Ba4PbBr10 (I4/m)

This crystal was built from Ba4SnF10 (I4/m) by replacing F by Br, then replacing Sn by Pb.

Method
HSE06: hybrid DFT (VASP), gave the structure
r2SCAN: meta-GGA DFT (VASP), relaxed for itself
PET-OMat-S: machine-learned potential, relaxed for itself
GLLB-SC: DFT with a model potential (GPAW), at the HSE06 geometry

Computing times, on virtual CPUs of a shared Intel Xeon server
Method | k-points | One run
HSE06 (VASP) | 2×2×2 | not given
r2SCAN (VASP) | 4×4×4 | not given
GLLB-SC (GPAW) | 4×4×4 | 6.5 min on 4 CPUs
PBE0 (VASP) | 2×2×2 | not given
PET-OMat-S | n/a | under 1 s on 1 CPU
One run is the wall time to compute the 15-atom cell from scratch, at fixed geometry with those k-points, plus any analysis of its bands, orbitals and charges, which differs between methods. Semilocal runs correct the energies, forces and stresses of HSE06 (VASP) for a coarse k-mesh, and a single run's time leaves them out.

Spin-orbit coupling is left out of the properties listed below, though the crystal holds Pb. The formation energy's elemental references include the Br2 molecule. The HSE06 k-mesh is coarse, which can put its gap about 0.05 eV off.

Properties
Property | HSE06 | r2SCAN | PET-OMat-S | GLLB-SC
Band gap (eV) | 4.81 | 4.20 | n/a | 6.43
Formation energy (eV/atom) | −2.213 | −2.363 | −2.107 | n/a
Volume per atom (Å³) | 37.34 | 37.29 | 38.39 | n/a
Bulk modulus (GPa) | n/a | n/a | 25 | n/a
Harmonic-mean electron mass (m_e) | 1.367 | 1.424 | n/a | 1.607

In HSE06 the gap is direct; the valence edge is mainly Br p; the conduction edge is mainly Pb p.

Stability
At 0 K, PET-OMat-S finds no imaginary vibration at the zone centre.

Structure
Tetragonal, I4/m (No. 87), with a = 12.097 Å, c = 7.655 Å
Br 4d (0, 1/2, 1/4), 16i (0.0981, 0.1951, 0.244)
Pb 2a (0, 0, 0)
Ba 8h (0.2017, 0.3997, 0)

Ba has 8 Br at 3.32 to 3.34 Å; Pb has 8 Br at 3.23 Å.